Relaxed structures: Ni2InBi

One point defect at a time was put into Ni2InBi: Bi vacancy (site 1 of 2); In-on-Bi antisite (site 1 of 2). The perfect cell has 36 atoms. Its lattice was held, and the atoms relaxed.

Ni2InBi (P-6m2), relaxed in r2SCAN+SOC:
{"group": "P-6m2", "cell": {"a": 5.365, "c": 8.658}, "sites": [["Bi", "1e", "2/3", "1/3", 0], ["Bi", "2g", 0, 0, 0.3075], ["In", "1c", "1/3", "2/3", 0], ["In", "1d", "1/3", "2/3", 0.5], ["In", "1f", "2/3", "1/3", 0.5], ["Ni", "6n", 0.0036, 0.5018, 0.2519]]}

A neutral Bi vacancy (site 1 of 2) in Ni2InBi (P-6m2), 36-atom cell, relaxed in r2SCAN:
{"group": "P-62m", "cell": {"a": 9.282, "c": 8.665}, "sites": [["Bi", "2c", "1/3", "2/3", 0], ["Bi", "6i", 0, 0.6685, 0.301], ["In", "1b", 0, 0, 0.5], ["In", "2d", "1/3", "2/3", 0.5], ["In", "3f", 0, 0.3058, 0], ["In", "3g", 0, 0.336, 0.5], ["Ni", "6i", 0, 0.1622, 0.2544], ["Ni", "12l", 0.1639, 0.4958, 0.2484]]}

A neutral Bi vacancy (site 1 of 2) in Ni2InBi (P-6m2), 36-atom cell, relaxed in PBEsol:
{"group": "P-62m", "cell": {"a": 9.219, "c": 8.635}, "sites": [["Bi", "2c", "1/3", "2/3", 0], ["Bi", "6i", 0, 0.3321, 0.3012], ["In", "1b", 0, 0, 0.5], ["In", "2d", "1/3", "2/3", 0.5], ["In", "3f", 0, 0.6954, 0], ["In", "3g", 0, 0.6643, 0.5], ["Ni", "6i", 0, 0.838, 0.2543], ["Ni", "12l", 0.1638, 0.6681, 0.2477]]}

A neutral Bi vacancy (site 1 of 2) in Ni2InBi (P-6m2), 36-atom cell, relaxed in r2SCAN+SOC:
{"group": "P-62m", "cell": {"a": 9.293, "c": 8.658}, "sites": [["Bi", "2c", "1/3", "2/3", 0], ["Bi", "6i", 0, 0.6688, 0.2971], ["In", "1b", 0, 0, 0.5], ["In", "2d", "1/3", "2/3", 0.5], ["In", "3f", 0, 0.3055, 0], ["In", "3g", 0, 0.3359, 0.5], ["Ni", "6i", 0, 0.1623, 0.2545], ["Ni", "12l", 0.1637, 0.4959, 0.2487]]}

A neutral In-on-Bi antisite (site 1 of 2) in Ni2InBi (P-6m2), 36-atom cell, relaxed in r2SCAN:
{"group": "P-62m", "cell": {"a": 9.282, "c": 8.665}, "sites": [["Bi", "2c", "1/3", "2/3", 0], ["Bi", "6i", 0, 0.6675, 0.3073], ["In", "1a", 0, 0, 0], ["In", "1b", 0, 0, 0.5], ["In", "2d", "1/3", "2/3", 0.5], ["In", "3f", 0, 0.3256, 0], ["In", "3g", 0, 0.3325, 0.5], ["Ni", "6i", 0, 0.1658, 0.25], ["Ni", "12l", 0.1645, 0.4981, 0.2514]]}

A neutral In-on-Bi antisite (site 1 of 2) in Ni2InBi (P-6m2), 36-atom cell, relaxed in PBEsol:
{"group": "P-62m", "cell": {"a": 9.219, "c": 8.635}, "sites": [["Bi", "2c", "1/3", "2/3", 0], ["Bi", "6i", 0, 0.3327, 0.3073], ["In", "1a", 0, 0, 0], ["In", "1b", 0, 0, 0.5], ["In", "2d", "1/3", "2/3", 0.5], ["In", "3f", 0, 0.6742, 0], ["In", "3g", 0, 0.6674, 0.5], ["Ni", "6i", 0, 0.8343, 0.2497], ["Ni", "12l", 0.1644, 0.6666, 0.2508]]}

A neutral In-on-Bi antisite (site 1 of 2) in Ni2InBi (P-6m2), 36-atom cell, relaxed in r2SCAN+SOC:
{"group": "P-62m", "cell": {"a": 9.293, "c": 8.658}, "sites": [["Bi", "2c", "1/3", "2/3", 0], ["Bi", "6i", 0, 0.6676, 0.3048], ["In", "1a", 0, 0, 0], ["In", "1b", 0, 0, 0.5], ["In", "2d", "1/3", "2/3", 0.5], ["In", "3f", 0, 0.3252, 0], ["In", "3g", 0, 0.3324, 0.5], ["Ni", "6i", 0, 0.1659, 0.25], ["Ni", "12l", 0.1643, 0.4982, 0.2516]]}
